Sr3PtGa3Ge2 (P-62m)

The starting structure is a calculated one from the Alexandria database (agm002338236).

Method
We optimised the atoms and lattice with plane-wave PBEsol, keeping the symmetry. For comparison we relaxed it with the machine-learned potential MACE-MPA-0 and r2SCAN.

Computing times, on virtual CPUs of a shared AMD EPYC server
Method | k-points | One run
PBEsol | 5×5×7 | 40 s on 1 CPU
r2SCAN | 5×5×7 | 43 s on 1 CPU
HSE06 | 5×5×7 | 96 s on 6 CPUs
HSE12s | 5×5×7 | 81 s on 6 CPUs
MACE-MPA-0 | n/a | under 1 s on 1 CPU
One run is the wall time to compute the 9-atom cell from scratch, at fixed geometry with those k-points, plus any analysis of its bands, orbitals and charges, which differs between methods.

The density of states is a broadened average over interpolated bands, and can be 20% or more from the value at the Fermi level itself.

Properties
Formation energy (eV/atom): PBEsol gives −0.609, MACE-MPA-0 gives −0.588, r2SCAN gives −0.642
Volume per atom (Å³): PBEsol gives 22.12, MACE-MPA-0 gives 23.69, r2SCAN gives 22.81
Bulk modulus (GPa): PBEsol gives 59, MACE-MPA-0 gives 48, r2SCAN gives 58
Density of states at E_F (states/eV per atom): PBEsol gives 0.36, r2SCAN gives 0.36
Shear modulus (GPa): PBEsol gives 34, MACE-MPA-0 gives 22, r2SCAN gives 31
Debye temperature from elasticity (K): PBEsol gives 263, MACE-MPA-0 gives 216, r2SCAN gives 255

It has no band gap in PBEsol. It has none in HSE06 or HSE12s either. With 7×7×10 k-points in place of 5×5×7, PBEsol gives a density of states at E_F of 0.40 states/eV per atom.

Stability
At 0 K, PBEsol finds no imaginary vibration at the zone centre.

Structure
The crystal is hexagonal (P-62m). Its primitive cell in POSCAR format:
Sr3PtGa3Ge2
1.0
7.1712 0 0
-3.5856 6.2105 0
0 0 4.4691
Ga Ge Sr Pt
3 2 3 1
Direct
0.7739 0 0.5
0.2261 0.2261 0.5
0 0.7739 0.5
0.3333 0.6667 0.5
0.6667 0.3333 0.5
0.4221 0 0
0.5779 0.5779 0
0 0.4221 0
0 0 0